Relaxed structures: SnSeTe

A second layer was laid on a sheet of SnSeTe, in different stackings. The atoms and the in-plane lattice relaxed, and the threefold axis kept the layers from sliding.

A sheet of SnSeTe, two layers, turned 180°, Te over Sn, relaxed in PBE+D3(BJ) (VASP):
6
Lattice="3.951 0 0 -1.9755 3.4217 0 0 0 22.7864" pbc="T T F"
Te 0 2.281 6.568
Sn 1.976 1.141 8.404
Se 0 0 9.997
Te 1.976 1.141 12.809
Sn 0 2.281 14.65
Se 0 0 16.219

A sheet of SnSeTe, two layers, turned 180°, Te over Te, relaxed in PBE+D3(BJ) (VASP):
6
Lattice="3.9763 0 0 -1.9881 3.4436 0 0 0 22.7864" pbc="T T F"
Te 0 2.296 6.717
Sn 1.988 1.148 8.526
Se 0 0 10.109
Te 0 2.296 12.678
Sn 0 0 14.531
Se 1.988 1.148 16.086
